Relaxed structures: SrAgBiSe3

In SrAgBiSe3, one Bi atom in 4 was replaced by Sn, Sb or Hf. All runs used one cell of 24 atoms, in which the atoms and the lattice relaxed.

SrAgBiSe3 (P21/m), relaxed in r2SCAN:
{"group": "P2_1/m", "cell": {"a": 8.637, "b": 4.23, "c": 9.308, "beta": 103.38}, "sites": [["Ag", "2e", 0.0851, 0.75, 0.0832], ["Bi", "2e", 0.3269, 0.25, 0.3397], ["Se", "2e", 0.0991, 0.75, 0.3789], ["Se", "2e", 0.2488, 0.25, 0.0069], ["Se", "2e", 0.4313, 0.25, 0.6587], ["Sr", "2e", 0.1897, 0.75, 0.744]]}

SrAgBiSe3 (P21/m), relaxed in r2SCAN+rVV10:
{"group": "P2_1/m", "cell": {"a": 8.529, "b": 4.209, "c": 9.27, "beta": 103.57}, "sites": [["Ag", "2e", 0.0853, 0.75, 0.0843], ["Bi", "2e", 0.3252, 0.25, 0.34], ["Se", "2e", 0.0954, 0.75, 0.3796], ["Se", "2e", 0.2526, 0.25, 0.0085], ["Se", "2e", 0.432, 0.25, 0.6602], ["Sr", "2e", 0.1921, 0.75, 0.7459]]}

SrAgBiSe3 (P21/m), relaxed in HISS:
{"group": "P2_1/m", "cell": {"a": 8.645, "b": 4.221, "c": 9.269, "beta": 103.35}, "sites": [["Ag", "2e", 0.0877, 0.75, 0.0857], ["Bi", "2e", 0.3265, 0.25, 0.3426], ["Se", "2e", 0.1028, 0.75, 0.3812], ["Se", "2e", 0.2449, 0.25, 0.0064], ["Se", "2e", 0.433, 0.25, 0.657], ["Sr", "2e", 0.1919, 0.75, 0.7442]]}

Sn substituting for Bi in SrAgBiSe3 (P21/m), 1 in 4, spin-polarized, relaxed in r2SCAN:
24
Lattice="0 -8.4518 0 8.6122 0 -0.0376 -2.1128 4.2259 9.0285" pbc="T T T"
Se 2.157 -7.399 0.048
Se 2.157 -3.166 0.048
Ag 0.558 -1.056 0.742
Ag 0.625 -5.282 0.789
Sr 6.419 -3.171 2.265
Sr 6.419 1.058 2.265
Se 4.169 -1.056 3.043
Se 4.17 -5.282 3.118
Bi 2.092 -3.176 3.086
Bi 2.092 1.063 3.086
Se 0.03 -5.282 3.423
Se 0.015 -1.056 3.399
Se 6.393 -3.213 5.571
Se 6.393 1.1 5.571
Sn 4.411 -5.282 5.927
Se 2.326 -3.182 5.943
Bi 4.383 -1.056 5.936
Se 2.326 1.069 5.943
Sr 0.045 -5.282 6.7
Sr 0.054 -1.056 6.693
Ag 5.989 -3.116 8.263
Ag 5.989 1.003 8.263
Se 4.416 3.169 8.829
Se 4.362 -1.056 8.94

Sn substituting for Bi in SrAgBiSe3 (P21/m), 1 in 4, spin-polarized, relaxed in PBEsol (doubtful):
24
Lattice="0 -8.3479 0 8.4533 0 0.0006 -2.0342 4.174 8.9315" pbc="T T T"
Se 2.127 -7.307 0.078
Se 2.127 -3.128 0.078
Ag 0.59 -5.217 0.821
Ag 0.538 -1.043 0.783
Sr 6.329 -3.129 2.235
Sr 6.329 1.042 2.235
Se 4.118 -1.043 3.005
Se 4.129 -5.217 3.079
Bi 2.054 -3.139 3.061
Bi 2.054 1.052 3.061
Se -0.007 -5.217 3.418
Se -0.009 -1.043 3.403
Se 6.337 -3.17 5.517
Se 6.337 1.083 5.517
Sn 4.346 -5.217 5.883
Se 2.299 -3.156 5.923
Bi 4.342 -1.043 5.887
Se 2.299 1.069 5.923
Sr 0.042 -5.217 6.661
Sr 0.066 -1.043 6.664
Ag 5.936 -3.082 8.169
Ag 5.936 0.995 8.169
Se 4.385 3.13 8.76
Se 4.327 -1.043 8.853

Sn substituting for Bi in SrAgBiSe3 (P21/m), 1 in 4, spin-polarized, relaxed in r2SCAN+rVV10:
24
Lattice="0 -8.4115 0 8.4984 0 -0.0627 -2.1113 4.2057 8.993" pbc="T T T"
Se 2.163 -7.364 0.061
Se 2.163 -3.151 0.061
Ag 0.547 -1.051 0.748
Ag 0.614 -5.257 0.796
Sr 6.306 -3.154 2.211
Sr 6.306 1.051 2.211
Se 4.098 -1.051 3.002
Se 4.105 -5.257 3.083
Bi 2.036 -3.161 3.068
Bi 2.036 1.058 3.068
Se -0.02 -5.257 3.412
Se -0.029 -1.051 3.393
Se 6.326 -3.197 5.521
Se 6.326 1.094 5.521
Sn 4.345 -5.257 5.883
Se 2.287 -3.174 5.924
Bi 4.328 -1.051 5.89
Se 2.287 1.071 5.924
Sr 0.041 -5.257 6.689
Sr 0.052 -1.051 6.679
Ag 5.888 -3.1 8.199
Ag 5.888 0.997 8.199
Se 4.304 3.154 8.76
Se 4.248 -1.051 8.868

Sn substituting for Bi in SrAgBiSe3 (P21/m), 1 in 4, spin-polarized, relaxed in HSE06:
24
Lattice="0 -8.4499 0 8.6192 0 -0.0133 -2.0891 4.225 9.0193" pbc="T T T"
Se 2.127 -7.396 0.046
Se 2.127 -3.166 0.046
Ag 0.625 -5.281 0.812
Ag 0.572 -1.056 0.765
Sr 6.437 -3.173 2.281
Sr 6.437 1.061 2.281
Bi 2.098 -3.173 3.112
Se 4.182 -1.056 3.06
Bi 2.098 1.061 3.112
Se 4.177 -5.281 3.168
Se 0.062 -5.281 3.442
Se 0.038 -1.056 3.41
Se 6.407 -3.214 5.564
Se 6.407 1.102 5.564
Sn 4.46 -5.281 5.946
Se 2.351 -3.178 5.932
Bi 4.408 -1.056 5.921
Se 2.351 1.065 5.932
Sr 0.067 -5.281 6.703
Sr 0.079 -1.056 6.699
Ag 6.003 -3.115 8.249
Ag 6.003 1.003 8.249
Se 4.444 3.169 8.824
Se 4.402 -1.056 8.952

Sn substituting for Bi in SrAgBiSe3 (P21/m), 1 in 4, spin-polarized, relaxed in HISS:
24
Lattice="0 -8.4433 0 8.6213 0 -0.0249 -2.1019 4.2217 8.9914" pbc="T T T"
Se 2.119 -7.39 0.032
Se 2.119 -3.165 0.032
Ag 0.641 -5.277 0.806
Ag 0.589 -1.055 0.755
Sr 6.406 -3.172 2.269
Sr 6.406 1.061 2.269
Bi 2.082 -3.17 3.118
Se 4.167 -1.055 3.051
Bi 2.082 1.059 3.118
Se 4.154 -5.277 3.163
Se 0.07 -5.277 3.431
Se 0.03 -1.055 3.392
Se 6.386 -3.224 5.536
Se 6.386 1.113 5.536
Sn 4.498 -5.277 5.906
Se 2.348 -3.158 5.901
Bi 4.39 -1.055 5.888
Se 2.348 1.047 5.901
Sr 0.094 -5.277 6.678
Sr 0.089 -1.055 6.67
Ag 5.992 -3.109 8.225
Ag 5.992 0.998 8.225
Se 4.443 3.166 8.773
Se 4.402 -1.055 8.922

Sb substituting for Bi in SrAgBiSe3 (P21/m), 1 in 4, relaxed in r2SCAN:
24
Lattice="0 -8.4413 0 8.6098 0 -0.045 -2.12 4.2206 9.0534" pbc="T T T"
Se 2.133 -7.383 0.056
Se 2.133 -3.169 0.056
Ag 0.551 -5.276 0.747
Ag 0.546 -1.055 0.753
Sr 6.429 -3.154 2.26
Sr 6.429 1.044 2.26
Se 4.191 -5.276 3.115
Bi 2.084 -3.161 3.081
Se 4.169 -1.055 3.066
Bi 2.084 1.05 3.081
Se 0.043 -5.276 3.427
Se 0.04 -1.055 3.451
Se 6.418 -3.216 5.571
Se 6.418 1.106 5.571
Sb 4.448 -5.276 5.879
Se 2.342 -3.182 5.949
Se 2.342 1.072 5.949
Bi 4.374 -1.055 5.956
Sr 0.072 -5.276 6.745
Sr 0.072 -1.055 6.739
Ag 5.925 -3.165 8.246
Ag 5.925 1.055 8.246
Se 4.367 3.165 8.942
Se 4.342 -1.055 8.957

Sb substituting for Bi in SrAgBiSe3 (P21/m), 1 in 4, relaxed in PBEsol:
24
Lattice="0 -8.3421 0 8.4546 0 -0.0093 -2.0449 4.171 8.9421" pbc="T T T"
Se 2.097 -7.296 0.074
Se 2.097 -3.132 0.074
Ag 0.533 -5.214 0.783
Ag 0.532 -1.043 0.79
Sr 6.344 -3.121 2.239
Sr 6.344 1.036 2.239
Se 4.124 -1.043 3.015
Se 4.142 -5.214 3.074
Bi 2.057 -3.132 3.053
Bi 2.057 1.047 3.053
Se 0.009 -5.214 3.418
Se 0.012 -1.043 3.431
Se 6.365 -3.166 5.508
Se 6.365 1.081 5.508
Sb 4.36 -5.214 5.865
Se 2.312 -3.16 5.923
Bi 4.353 -1.043 5.894
Se 2.312 1.075 5.923
Sr 0.062 -5.214 6.687
Sr 0.067 -1.043 6.674
Ag 5.874 -3.128 8.142
Ag 5.874 1.042 8.142
Se 4.32 3.128 8.824
Se 4.306 -1.043 8.861

Sb substituting for Bi in SrAgBiSe3 (P21/m), 1 in 4, relaxed in r2SCAN+rVV10:
24
Lattice="0 -8.4028 0 8.4942 0 -0.072 -2.1202 4.2014 9.0163" pbc="T T T"
Se 2.137 -7.348 0.065
Se 2.137 -3.155 0.065
Ag 0.541 -5.252 0.751
Ag 0.542 -1.05 0.76
Sr 6.315 -3.142 2.212
Sr 6.315 1.042 2.212
Se 4.1 -1.05 3.023
Se 4.119 -5.252 3.076
Bi 2.032 -3.151 3.059
Bi 2.032 1.051 3.059
Se -0.006 -5.252 3.415
Se -0.006 -1.05 3.434
Se 6.35 -3.191 5.52
Se 6.35 1.09 5.52
Sb 4.359 -5.252 5.854
Se 2.298 -3.177 5.927
Bi 4.331 -1.05 5.905
Se 2.298 1.076 5.927
Sr 0.06 -5.252 6.728
Sr 0.066 -1.05 6.717
Ag 5.823 -3.153 8.18
Ag 5.823 1.052 8.18
Se 4.227 -1.05 8.884
Se 4.246 3.151 8.859

Sb substituting for Bi in SrAgBiSe3 (P21/m), 1 in 4, relaxed in HSE06:
24
Lattice="0 -8.4413 0 8.6391 0 -0.014 -2.0947 4.2206 9.0444" pbc="T T T"
Se 2.11 -7.385 0.059
Se 2.11 -3.167 0.059
Ag 0.566 -5.276 0.78
Ag 0.552 -1.055 0.781
Sr 6.465 -3.149 2.27
Sr 6.465 1.038 2.27
Se 4.217 -5.276 3.137
Bi 2.092 -3.15 3.117
Se 4.186 -1.055 3.094
Bi 2.092 1.04 3.117
Se 0.085 -5.276 3.451
Se 0.065 -1.055 3.481
Se 6.435 -3.25 5.564
Se 6.435 1.139 5.564
Sb 4.556 -5.276 5.837
Se 2.364 -3.152 5.945
Se 2.364 1.042 5.945
Bi 4.357 -1.055 5.96
Sr 0.102 -5.276 6.756
Sr 0.101 -1.055 6.755
Ag 5.97 -3.161 8.235
Ag 5.97 1.051 8.235
Se 4.419 -1.055 8.972
Se 4.454 3.165 8.982

Sb substituting for Bi in SrAgBiSe3 (P21/m), 1 in 4, relaxed in HISS:
24
Lattice="0 -8.445 0 8.6536 0 -0.0243 -2.1092 4.2225 9.0266" pbc="T T T"
Se 2.095 -7.388 0.053
Se 2.095 -3.168 0.053
Ag 0.569 -5.278 0.769
Ag 0.555 -1.056 0.765
Sr 6.449 -3.145 2.258
Sr 6.449 1.034 2.258
Se 4.22 -5.278 3.12
Bi 2.078 -3.139 3.123
Se 4.175 -1.056 3.096
Bi 2.078 1.027 3.123
Se 0.108 -5.278 3.444
Se 0.072 -1.056 3.478
Se 6.441 -3.281 5.54
Se 6.441 1.17 5.54
Sb 4.643 -5.278 5.759
Se 2.357 -3.118 5.923
Bi 4.302 -1.056 5.947
Se 2.357 1.006 5.923
Sr 0.141 -5.278 6.749
Sr 0.114 -1.056 6.748
Ag 5.952 -3.164 8.21
Ag 5.952 1.053 8.21
Se 4.424 -1.056 8.948
Se 4.466 3.167 8.991

Hf substituting for Bi in SrAgBiSe3 (P21/m), 1 in 4, spin-polarized, relaxed in r2SCAN:
24
Lattice="0 -8.5609 0 8.3799 0 -0.1051 -2.1295 4.2805 9.0158" pbc="T T T"
Se 2.095 -7.471 0.021
Se 2.095 -3.23 0.021
Ag 0.515 -5.351 0.7
Ag 0.633 -1.07 0.777
Sr 6.174 -7.461 2.205
Sr 6.174 -3.241 2.205
Se 4.046 -1.07 2.993
Bi 1.992 -3.242 3.06
Bi 1.992 1.102 3.06
Se 4.02 -5.351 3.215
Se -0.017 -5.351 3.39
Se -0.067 -1.07 3.388
Se 6.141 -3.418 5.545
Se 6.141 1.278 5.545
Bi 4.323 -1.07 5.833
Se 2.362 -3.326 5.901
Se 2.362 1.185 5.901
Hf 4.314 -5.351 5.969
Sr 0.09 -5.351 6.701
Sr 0.11 -1.07 6.655
Ag 5.672 -3.246 8.182
Ag 5.672 1.106 8.182
Se 4.068 3.21 8.625
Se 4.095 -1.07 8.852

Hf substituting for Bi in SrAgBiSe3 (P21/m), 1 in 4, spin-polarized, relaxed in PBEsol:
24
Lattice="0 -8.4286 0 8.1933 0 -0.0928 -2.0698 4.2143 8.9441" pbc="T T T"
Se 2.073 -7.35 0.048
Se 2.073 -3.186 0.048
Ag 0.483 -5.268 0.726
Ag 0.607 -1.054 0.803
Sr 6.043 -7.347 2.144
Sr 6.043 -3.189 2.144
Bi 1.932 -3.19 3.025
Se 3.966 -1.054 2.958
Bi 1.932 1.083 3.025
Se 3.966 -5.268 3.22
Se -0.07 -5.268 3.389
Se -0.105 -1.054 3.375
Se 6.077 -3.364 5.495
Se 6.077 1.257 5.495
Bi 4.247 -1.054 5.794
Se 2.318 -3.272 5.877
Se 2.318 1.165 5.877
Hf 4.24 -5.268 5.951
Sr 0.088 -1.054 6.615
Sr 0.112 3.161 6.71
Ag 5.557 -3.215 8.078
Ag 5.557 1.108 8.078
Se 3.951 3.161 8.582
Se 3.996 -1.054 8.758

Hf substituting for Bi in SrAgBiSe3 (P21/m), 1 in 4, spin-polarized, relaxed in r2SCAN+rVV10:
24
Lattice="0 -8.5196 0 8.2464 0 -0.1398 -2.1332 4.2598 8.9944" pbc="T T T"
Se 2.116 -7.431 0.036
Se 2.116 -3.219 0.036
Ag 0.514 -5.325 0.71
Ag 0.629 -1.065 0.778
Sr 6.028 -7.427 2.13
Sr 6.028 -3.222 2.13
Bi 1.918 -3.226 3.041
Se 3.951 -1.065 2.956
Bi 1.918 1.096 3.041
Se 3.94 -5.325 3.191
Se -0.082 -5.325 3.384
Se -0.123 -1.065 3.376
Se 6.062 -3.395 5.502
Se 6.062 1.265 5.502
Bi 4.247 -1.065 5.79
Hf 4.233 -5.325 5.931
Se 2.302 -3.303 5.879
Se 2.302 1.173 5.879
Sr 0.092 -1.065 6.641
Sr 0.09 -5.325 6.713
Ag 5.554 -3.229 8.122
Ag 5.554 1.099 8.122
Se 3.946 3.195 8.583
Se 3.959 -1.065 8.78

Hf substituting for Bi in SrAgBiSe3 (P21/m), 1 in 4, spin-polarized, relaxed in HSE06:
24
Lattice="0 -8.5609 0 8.4004 0 -0.0814 -2.1094 4.2805 9.0031" pbc="T T T"
Se 2.068 -7.478 0.023
Se 2.068 -3.223 0.023
Ag 0.537 -5.351 0.735
Ag 0.623 -1.07 0.793
Sr 6.211 -7.457 2.227
Sr 6.211 -3.244 2.227
Se 4.064 -1.07 3.002
Bi 2.01 -3.244 3.081
Bi 2.01 1.104 3.081
Se 4.033 -5.351 3.219
Se 0.017 -5.351 3.409
Se -0.032 -1.07 3.405
Se 6.15 -3.413 5.536
Se 6.15 1.273 5.536
Bi 4.357 -1.07 5.813
Se 2.392 -3.321 5.899
Se 2.392 1.181 5.899
Hf 4.335 -5.351 5.968
Sr 0.091 -5.351 6.694
Sr 0.135 -1.07 6.67
Ag 5.696 -3.23 8.165
Ag 5.696 1.09 8.165
Se 4.118 3.21 8.629
Se 4.158 -1.07 8.861

Hf substituting for Bi in SrAgBiSe3 (P21/m), 1 in 4, spin-polarized, relaxed in HISS:
24
Lattice="0 -8.5325 0 8.4157 0 -0.0893 -2.122 4.2663 8.9787" pbc="T T T"
Se 2.071 -7.456 0.017
Se 2.071 -3.209 0.017
Ag 0.563 -5.333 0.736
Ag 0.633 -1.067 0.788
Sr 6.198 -7.433 2.208
Sr 6.198 -3.233 2.208
Se 4.061 -1.067 2.991
Bi 1.996 -3.235 3.094
Bi 1.996 1.102 3.094
Se 4.018 -5.333 3.2
Se 0.02 -5.333 3.4
Se -0.029 -1.067 3.396
Se 6.137 -3.385 5.51
Se 6.137 1.252 5.51
Bi 4.376 -1.067 5.768
Hf 4.334 -5.333 5.937
Se 2.385 -3.302 5.874
Se 2.385 1.169 5.874
Sr 0.083 -5.333 6.666
Sr 0.157 -1.067 6.658
Ag 5.706 -3.211 8.144
Ag 5.706 1.077 8.144
Se 4.141 3.2 8.599
Se 4.178 -1.067 8.838
